AgMgAsS4 (I-4)

AgMgAsS4 was built from AgZnAsO4 (I-4) by replacing O by S, then replacing Zn by Mg.

How was it computed?
The geometry is from r2SCAN (our DFT code, 500 eV cutoff) under symmetry constraints. Single-point runs followed with G0W0@r2SCAN (VASP). Values from PBEsol (our DFT code) follow a separate relaxation.

Computing times, on virtual CPUs of a shared AMD EPYC server
Method | k-points | One run
r2SCAN (our DFT code) | 7×7×7 | 87 s on 1 CPU
PBEsol (our DFT code) | 7×7×7 | 44 s on 1 CPU
mBJ (VASP) | 7×7×7 | not given
revPBE0 (VASP) | 4×4×4 | not given
HSE06 (VASP) | 4×4×4 | not given
G0W0@r2SCAN (VASP) | 4×4×4 | not given
evGW0@r2SCAN (VASP) | 3×3×3 | not given
One run is the wall time to compute the 7-atom cell from scratch, at fixed geometry with those k-points, plus any analysis of its bands, orbitals and charges, which differs between methods.

The G0W0@r2SCAN gap is rough, as its basis and k-mesh aren't fully converged. The formation energy's elemental references include the S8 molecule.

Where are the atoms?
The crystal is tetragonal (I-4). Its primitive cell in POSCAR format:
AgMgAsS4
1.0
-2.7698 2.7698 5.1607
2.7698 -2.7698 5.1607
2.7698 2.7698 -5.1607
S Mg As Ag
4 1 1 1
Direct
0.1303 0.5712 0.9602
0.4288 0.389 0.559
0.611 0.17 0.0398
0.83 0.8697 0.441
0.25 0.75 0.5
0.5 0.5 0
0 0 0

What does the calculation predict?
Band gap (eV): r2SCAN gives 1.92, G0W0@r2SCAN gives 3.02, PBEsol gives 1.54
Formation energy (eV/atom): r2SCAN gives −0.542, PBEsol gives −0.426
Volume per atom (Å³): r2SCAN gives 22.62, PBEsol gives 21.53
Mean static permittivity: r2SCAN gives 8.2, PBEsol gives 10.0
Bulk modulus (GPa): PBEsol gives 35

In r2SCAN the gap is indirect; the valence edge is mainly S p and Ag d; the conduction edge is mainly S p and As s. The self-consistent evGW0@r2SCAN in the program VASP gives a band gap of 3.18 eV.

What is known of its stability?
At 0 K, r2SCAN finds no imaginary vibration at the zone centre.